Relaxed structures: SnS2

A uniaxial stress strained SnS2 along [1-100]. Positive strain is tensile. The atoms and the rest of the lattice relaxed, so that the only stress is the imposed one.

SnS2 (P-3m1), -0.75% uniaxial strain along [1-100], relaxed in PBE+D3(BJ) (Quantum ESPRESSO):
{"group": "C2/m", "cell": {"a": 6.305, "b": 3.674, "c": 5.797, "beta": 90.08}, "sites": [["S", "4i", 0.1667, 0.5, 0.2556], ["Sn", "2a", 0, 0, 0]]}

SnS2 (P-3m1), -0.75% uniaxial strain along [1-100], relaxed in PBEsol+D3 (SIESTA):
{"group": "C2/m", "cell": {"a": 6.319, "b": 3.681, "c": 5.591, "beta": 90.12}, "sites": [["S", "4i", 0.1667, 0.5, 0.2665], ["Sn", "2a", 0, 0, 0]]}

SnS2 (P-3m1), -1.5% uniaxial strain along [1-100], relaxed in PBE+D3(BJ) (Quantum ESPRESSO) (doubtful):
{"group": "C2/m", "cell": {"a": 6.258, "b": 3.683, "c": 5.825, "beta": 90.19}, "sites": [["S", "4i", 0.1668, 0.5, 0.2551], ["Sn", "2a", 0, 0, 0]]}

SnS2 (P-3m1), -1.5% uniaxial strain along [1-100], relaxed in PBEsol+D3 (SIESTA):
{"group": "C2/m", "cell": {"a": 6.271, "b": 3.688, "c": 5.608, "beta": 90.28}, "sites": [["S", "4i", 0.1669, 0.5, 0.2664], ["Sn", "2a", 0, 0, 0]]}

SnS2 (P-3m1), -2.25% uniaxial strain along [1-100], relaxed in PBE+D3(BJ) (Quantum ESPRESSO):
{"group": "C2/m", "cell": {"a": 6.21, "b": 3.69, "c": 5.836, "beta": 90.31}, "sites": [["S", "4i", 0.1669, 0.5, 0.2552], ["Sn", "2a", 0, 0, 0]]}

SnS2 (P-3m1), -2.25% uniaxial strain along [1-100], relaxed in PBEsol+D3 (SIESTA):
{"group": "C2/m", "cell": {"a": 6.224, "b": 3.695, "c": 5.623, "beta": 90.46}, "sites": [["S", "4i", 0.167, 0.5, 0.2663], ["Sn", "2a", 0, 0, 0]]}

SnS2 (P-3m1), -2.25% uniaxial strain along [1-100], other dimensions held, relaxed in PBE+D3(BJ) (Quantum ESPRESSO):
{"group": "C2/m", "cell": {"a": 6.21, "b": 3.668, "c": 5.781, "beta": 90.0}, "sites": [["S", "4i", 0.166, 0.5, 0.7421], ["Sn", "2a", 0, 0, 0]]}

SnS2 (P-3m1), -2.25% uniaxial strain along [1-100], other dimensions held, relaxed in PBEsol+D3 (SIESTA):
{"group": "C2/m", "cell": {"a": 6.224, "b": 3.676, "c": 5.57, "beta": 90.0}, "sites": [["S", "4i", 0.1657, 0.5, 0.731], ["Sn", "2a", 0, 0, 0]]}
